Relaxed structures: TiH2

In TiH2, every Ti atom was replaced by Sc or Cr. Each began in the structure of TiH2, and the atoms and the lattice relaxed within its symmetry.

TiH2 (Fm-3m), relaxed in PBE (VASP):
{"group": "Fm-3m", "cell": {"a": 4.422}, "sites": [["H", "8c", 0.25, 0.25, 0.25], ["Ti", "4a", 0, 0, 0]]}

ScH2 (Fm-3m), relaxed in PBE (VASP):
{"group": "Fm-3m", "cell": {"a": 4.778}, "sites": [["H", "8c", 0.25, 0.25, 0.25], ["Sc", "4a", 0, 0, 0]]}

CrH2 (Fm-3m), spin-polarized, not the ground state, relaxed in PBE (VASP):
{"group": "Fm-3m", "cell": {"a": 4.111}, "sites": [["Cr", "4a", 0, 0, 0], ["H", "8c", 0.25, 0.25, 0.25]]}

ScH2 (Fm-3m), held on the lattice of TiH2, relaxed in PBE (VASP):
{"group": "Fm-3m", "cell": {"a": 4.422}, "sites": [["H", "8c", 0.25, 0.25, 0.25], ["Sc", "4a", 0, 0, 0]]}
